Relaxed structures: GdNbO4

Films of GdNbO4 with (001) faces were cut to different thicknesses. Each has the bulk's composition, and bare surfaces. Indices refer to the conventional cell of the ordered crystal (I41/a). The in-plane lattice was held at the bulk's, and all atoms relaxed.

The (001) surface of GdNbO4 (I41/a), 5.5 Å film, spin-polarized, relaxed in PBEsol:
12
Lattice="5.2197 0 0 0 5.2197 0 0 0 17.7415" pbc="T T F"
O 1.03 1.122 6.595
O 4.189 4.097 6.595
Gd 2.61 2.61 7.503
Nb 0 0 7.605
O 3.917 1.13 8.455
O 1.303 4.089 8.455
O 1.303 1.479 9.286
O 3.917 3.74 9.286
Nb 0 2.61 10.137
Gd 2.61 0 10.239
O 4.189 1.488 11.146
O 1.03 3.732 11.146

The (001) surface of GdNbO4 (I41/a), 8.3 Å film, spin-polarized, relaxed in PBEsol:
18
Lattice="5.2197 0 0 0 5.2197 0 0 0 20.4983" pbc="T T F"
O 0.998 1.155 6.592
O 4.222 4.065 6.592
Gd 2.61 2.61 7.514
Nb 0 0 7.596
O 3.858 1.046 8.46
O 1.362 4.174 8.46
O 1.237 1.599 9.27
O 3.983 3.621 9.27
Gd 2.61 0 10.249
Nb 0 2.61 10.249
O 4.208 1.373 11.229
O 1.011 3.846 11.229
O 1.564 1.248 12.038
O 3.656 3.972 12.038
Nb 2.61 2.61 12.902
Gd 0 0 12.984
O 3.765 1.612 13.907
O 1.455 3.607 13.907

The (001) surface of GdNbO4 (I41/a), 11.0 Å film, spin-polarized, relaxed in PBEsol:
24
Lattice="5.2197 0 0 0 5.2197 0 0 0 23.255" pbc="T T F"
O 0.998 1.154 6.589
O 4.222 4.066 6.589
Gd 2.61 2.61 7.518
Nb 0 0 7.593
O 3.863 1.043 8.466
O 1.356 4.176 8.466
O 1.256 1.612 9.266
O 3.963 3.608 9.266
Gd 2.61 0 10.244
Nb 0 2.61 10.24
O 4.29 1.326 11.232
O 0.93 3.893 11.232
O 1.68 1.326 12.023
O 3.54 3.893 12.023
Gd 0 0 13.011
Nb 2.61 2.61 13.015
O 3.866 1.612 13.989
O 1.354 3.608 13.989
O 1.253 1.043 14.789
O 3.966 4.176 14.789
Nb 2.61 0 15.662
Gd 0 2.61 15.737
O 3.608 1.154 16.666
O 1.612 4.066 16.666
